Relaxed structures: Cu2CdGeTe4

In Cu2CdGeTe4, every Te atom was replaced by S or Se. Each began in the structure of Cu2CdGeTe4, and the atoms and the lattice relaxed within its symmetry.

Cu2CdGeS4 (I-42m), relaxed in LDA (ABINIT):
{"group": "I-42m", "cell": {"a": 5.383, "c": 10.342}, "sites": [["Cd", "2a", 0, 0, 0], ["Cu", "4d", 0, 0.5, 0.25], ["Ge", "2b", 0, 0, 0.5], ["S", "8i", 0.2298, 0.2298, 0.6361]]}

Cu2CdGeSe4 (I-42m), relaxed in LDA (ABINIT):
{"group": "I-42m", "cell": {"a": 5.664, "c": 10.921}, "sites": [["Cd", "2a", 0, 0, 0], ["Cu", "4d", 0, 0.5, 0.25], ["Ge", "2b", 0, 0, 0.5], ["Se", "8i", 0.2336, 0.2336, 0.6375]]}
